Crystal record: MgAl2S2Se2 (C2)

This crystal was derived from ZnGa2S2Se2 (C2; itself made from ZnGa2S4 by substitution) by replacing Zn by Mg, then replacing Ga by Al.

VASP relaxed the cell in PBEsol, with PBE PAW potentials (Mg, Al, S, Se), a 450 eV cutoff, Gaussian smearing of 0.02 eV. That geometry also served for the hybrid PBE0@PBE (GPAW). A copy was also relaxed with the machine-learned potential PET-OMat-S.

Computing times, on virtual CPUs of a shared server
Method | k-points | One run
PBEsol (VASP) | 5×5×7 | not given
PBE0@PBE (GPAW) | 3×3×4 | 1.8 min on 2 CPUs
PET-OMat-S | n/a | under 1 s on 1 CPU
One run is the wall time to compute the 7-atom cell from scratch, at fixed geometry with those k-points, plus any analysis of its bands, orbitals and charges, which differs between methods.

The formation energy's elemental references include the S8 molecule.

The crystal is monoclinic (C2). Its primitive cell in extended XYZ format, in Å:
7
Lattice="6.4906 0.0327 -0.007 -1.7623 6.2468 -0.007 -2.305 -3.0612 4.024" pbc="T T T"
S 0.916 -0.796 1.945
S 3.441 2.558 2.065
Mg 3.208 0.106 2.005
Al -1.726 6.219 -0.007
Al -0.878 3.183 2.005
Se 0.296 2.346 0.089
Se 0.25 2.285 3.922

Mg has 2 S at 2.46 and 2 Se at 2.58 Å; Al has 2 S at 2.27 and 2 Se at 2.39 to 2.40 Å.

At 0 K, PET-OMat-S finds no imaginary vibration in a supercell of 56 atoms.

Property | Method and value
Band gap (eV) | PBEsol gives 2.83, PBE0@PBE gives 4.58
Formation energy (eV/atom) | PBEsol gives −1.067, PET-OMat-S gives −1.089
Volume per atom (Å³) | PBEsol gives 23.30, PET-OMat-S gives 24.32
Bulk modulus (GPa) | PET-OMat-S gives 36
Harmonic-mean electron mass (m_e) | PBEsol gives 0.496
Harmonic-mean hole mass (m_e) | PBEsol gives 1.16

In PBEsol the gap is indirect; the valence edge is mainly Se p.